Relaxed structures: Ti3MoCu3

In Ti3MoCu3, every Mo atom was replaced by Nb, Ta or W. Each began in the structure of Ti3MoCu3, and the atoms and the lattice relaxed within its symmetry.

Ti3MoCu3 (R3m), unstable to distortion according to a learned potential, relaxed in PBEsol (VASP):
{"group": "R3m", "cell": {"a": 2.734, "c": 46.263}, "sites": [["Cu", "3a", 0, 0, 0.2854], ["Cu", "3a", 0, 0, 0.5767], ["Cu", "3a", 0, 0, 0.9941], ["Mo", "3a", 0, 0, 0.4269], ["Ti", "3a", 0, 0, 0.1463], ["Ti", "3a", 0, 0, 0.7073], ["Ti", "3a", 0, 0, 0.8633]]}

Ti3NbCu3 (R3m), unstable to distortion according to a learned potential, relaxed in PBEsol (VASP):
{"group": "R3m", "cell": {"a": 2.769, "c": 46.516}, "sites": [["Cu", "3a", 0, 0, 0.007], ["Cu", "3a", 0, 0, 0.4231], ["Cu", "3a", 0, 0, 0.715], ["Nb", "3a", 0, 0, 0.573], ["Ti", "3a", 0, 0, 0.1357], ["Ti", "3a", 0, 0, 0.2944], ["Ti", "3a", 0, 0, 0.8518]]}

Ti3TaCu3 (R3m), unstable to distortion according to a learned potential, relaxed in PBEsol (VASP):
{"group": "R3m", "cell": {"a": 2.804, "c": 45.744}, "sites": [["Cu", "3a", 0, 0, 0.2852], ["Cu", "3a", 0, 0, 0.5769], ["Cu", "3a", 0, 0, 0.9934], ["Ta", "3a", 0, 0, 0.4268], ["Ti", "3a", 0, 0, 0.1474], ["Ti", "3a", 0, 0, 0.7063], ["Ti", "3a", 0, 0, 0.864]]}

Ti3WCu3 (R3m), unstable to distortion according to a learned potential, relaxed in PBEsol (VASP):
{"group": "R3m", "cell": {"a": 2.745, "c": 46.162}, "sites": [["Cu", "3a", 0, 0, 0.2854], ["Cu", "3a", 0, 0, 0.5767], ["Cu", "3a", 0, 0, 0.994], ["Ti", "3a", 0, 0, 0.1464], ["Ti", "3a", 0, 0, 0.7072], ["Ti", "3a", 0, 0, 0.8633], ["W", "3a", 0, 0, 0.4269]]}
